WZrC2 (P-6)

WZrC2 was derived from WTiC2 (P-6; itself made from TaN by substitution) by replacing Ti by Zr.

We optimised the atoms and lattice with plane-wave r2SCAN in our DFT code, keeping the symmetry. For comparison we relaxed it with the hybrid HSE06 (our DFT code), PBEsol (our DFT code) and the machine-learned potential PET-OMat-S.

Computing times, on virtual CPUs of a shared AMD EPYC server
Method | k-points | One run
r2SCAN (our DFT code) | 7×7×5 | 46 s on 1 CPU
PBEsol (our DFT code) | 7×7×5 | 32 s on 1 CPU
r2SCAN+SOC (our DFT code) | 7×7×5 | 2 min on 1 CPU
MS-PBEl (VASP) | 7×7×5 | not given
HSE03 (our DFT code) | 7×7×5 | 60 s on 6 CPUs
HSE06 (our DFT code) | 7×7×5 | 65 s on 6 CPUs
PET-OMat-S | n/a | under 1 s on 1 CPU
One run is the wall time to compute the 12-atom cell from scratch, at fixed geometry with those k-points, plus any analysis of its bands, orbitals and charges, which differs between methods.

The formation energy's elemental references include diamond-cubic C. HSE06 tends to make a metal's bands too wide and its moments too large, so a GGA is often nearer to measurement. The density of states is a broadened average over interpolated bands, and can be 20% or more from the value at the Fermi level itself.

Property | r2SCAN | HSE06 | PBEsol | PET-OMat-S
Formation energy (eV/atom) | −0.068 | 0.006 | −0.041 | −0.074
Volume per atom (Å³) | 12.22 | 12.01 | 11.95 | 12.37
Bulk modulus (GPa) | n/a | n/a | 265 | 243
Density of states within 0.4 eV of E_F (states/eV per atom) | 0.49 | 0.33 | 0.50 | n/a
Shear modulus (GPa) | n/a | n/a | 93 | 93
Debye temperature from elasticity (K) | n/a | n/a | 439 | 440

It has no band gap in r2SCAN, and the states at the Fermi level are mainly Zr d, C p and W d. It has none in HSE03 or HSE06 either.

At 0 K, PBEsol finds it unstable, with imaginary vibration at the zone centre (down to 128i cm⁻¹).

The crystal is hexagonal (P-6). Its primitive cell in POSCAR format:
WZrC2
1.0
5.3009 0 0
-2.6505 4.5907 0
0 0 6.0244
C Zr W
6 3 3
Direct
0.4418 0.0084 0.7584
0.5665 0.5582 0.7584
0.9916 0.4335 0.7584
0.4418 0.0084 0.2416
0.5665 0.5582 0.2416
0.9916 0.4335 0.2416
0 0 0.7567
0 0 0.2433
0.3333 0.6667 0.5
0.3333 0.6667 0
0.6667 0.3333 0
0.6667 0.3333 0.5